Relaxed structures: Pd4InGa5

Shear strain was applied to Pd4InGa5 between [010] and [100]. The strain is the decrease of the right angle between them, in hundredths of a radian. Indices refer to the conventional cell of the ordered crystal (Cm). On the hexagonal axes of the simpler crystal in which Ga and In aren't told apart, [010] is of the type <11-20>. Only the atoms relaxed in the strained cells.

Pd4InGa5 (Cm), relaxed in rMS-RPBEl (VASP):
{"group": "Cm", "cell": {"a": 12.904, "b": 4.28, "c": 7.471, "beta": 124.96}, "sites": [["Ga", "2a", 0.0001, 0.5, 0.5027], ["Ga", "2a", 0.1798, 0.5, 0.3422], ["Ga", "2a", 0.3199, 0, 0.645], ["Ga", "2a", 0.3237, 0.5, 0.162], ["Ga", "2a", 0.4918, 0.5, 0.9923], ["In", "2a", 0.1842, 0, 0.8502], ["Pd", "2a", 0.0705, 0.5, 0.9084], ["Pd", "2a", 0.0765, 0, 0.4066], ["Pd", "2a", 0.4186, 0.5, 0.5842], ["Pd", "2a", 0.435, 0, 0.1065]]}

Pd4InGa5 (Cm), +2.25% shear strain between [010] and [100], relaxed in r2SCAN (VASP):
10
Lattice="4.2808 0.0481 0 -2.1157 2.1723 -6.101 -2.0678 6.426 -0.0032" pbc="T T T"
Ga 0.103 8.588 -6.058
Pd 0.033 3.512 -5.551
In -2.116 5.19 -5.185
Ga -2.024 7.811 -3.94
Pd 2.187 2.937 -3.567
Ga 0.046 4.29 -3.041
Pd -2.081 5.697 -2.481
Ga 2.136 0.879 -2.107
Ga 2.174 3.492 -1.001
Pd 0.077 5.161 -0.641

Pd4InGa5 (Cm), +2.25% shear strain between [010] and [100], relaxed in PBEsol (GPAW):
10
Lattice="4.2637 0.048 0 -2.1073 2.1594 -6.0703 -2.0596 6.3999 0.0012" pbc="T T T"
Ga 0.103 8.554 -6.026
Pd 0.033 3.494 -5.518
In -2.107 5.164 -5.157
Ga -2.02 7.771 -3.924
Pd 2.176 2.927 -3.552
Ga 0.045 4.274 -3.026
Pd -2.073 5.662 -2.462
Ga 2.129 0.871 -2.097
Ga 2.167 3.479 -0.988
Pd 0.078 5.143 -0.631

Pd4InGa5 (Cm), +4.5% shear strain between [010] and [100], relaxed in r2SCAN (VASP):
10
Lattice="4.2808 0.0963 0 -2.091 2.1482 -6.101 -1.9952 6.4019 -0.0032" pbc="T T T"
Ga 0.208 8.59 -6.059
Pd 0.067 3.513 -5.548
In -2.09 5.169 -5.184
Ga -1.914 7.785 -3.943
Pd 2.232 2.962 -3.569
Ga 0.092 4.289 -3.039
Pd -2.021 5.673 -2.479
Ga 2.13 0.903 -2.108
Ga 2.21 3.507 -1.006
Pd 0.157 5.164 -0.638

Pd4InGa5 (Cm), +4.5% shear strain between [010] and [100], relaxed in PBEsol (GPAW):
10
Lattice="4.2637 0.0959 0 -2.0827 2.1354 -6.0703 -1.9873 6.3759 0.0012" pbc="T T T"
Ga 0.206 8.555 -6.027
Pd 0.065 3.496 -5.516
In -2.082 5.143 -5.156
Ga -1.907 7.745 -3.926
Pd 2.222 2.952 -3.554
Ga 0.091 4.273 -3.024
Pd -2.013 5.638 -2.461
Ga 2.128 0.896 -2.097
Ga 2.202 3.496 -0.992
Pd 0.155 5.146 -0.628

Pd4InGa5 (Cm), +4.5% shear strain between [010] and [100], relaxed in rMS-RPBEl (VASP):
10
Lattice="4.2847 0.0962 0.0002 -2.093 2.1331 -6.1171 -1.9971 6.3958 0.0105" pbc="T T T"
Ga 0.215 8.582 -6.069
Pd 0.066 3.49 -5.547
In -2.099 5.158 -5.191
Ga -1.899 7.758 -3.938
Pd 2.233 2.952 -3.574
Ga 0.09 4.287 -3.065
Pd -2.027 5.646 -2.473
Ga 2.136 0.896 -2.098
Ga 2.2 3.505 -0.992
Pd 0.154 5.164 -0.638

Pd4InGa5 (Cm), +6.75% shear strain between [010] and [100], relaxed in r2SCAN (VASP):
10
Lattice="4.2808 0.1444 -0.0001 -2.0664 2.1242 -6.101 -1.9227 6.3778 -0.0032" pbc="T T T"
Ga 0.31 8.592 -6.06
Pd 0.099 3.517 -5.546
In -2.068 5.15 -5.182
Ga -1.794 7.759 -3.95
Pd 2.278 2.987 -3.571
Ga 0.136 4.285 -3.034
Pd -1.96 5.649 -2.476
Ga 2.131 0.927 -2.108
Ga 2.239 3.519 -1.012
Pd 0.235 5.17 -0.633

Pd4InGa5 (Cm), +6.75% shear strain between [010] and [100], relaxed in PBEsol (GPAW):
10
Lattice="4.2637 0.1439 0 -2.0581 2.1114 -6.0703 -1.915 6.3519 0.0012" pbc="T T T"
Ga 0.308 8.557 -6.027
Pd 0.098 3.498 -5.513
In -2.057 5.123 -5.154
Ga -1.795 7.718 -3.932
Pd 2.267 2.978 -3.556
Ga 0.136 4.269 -3.019
Pd -1.953 5.615 -2.459
Ga 2.125 0.921 -2.096
Ga 2.237 3.51 -0.998
Pd 0.233 5.15 -0.624
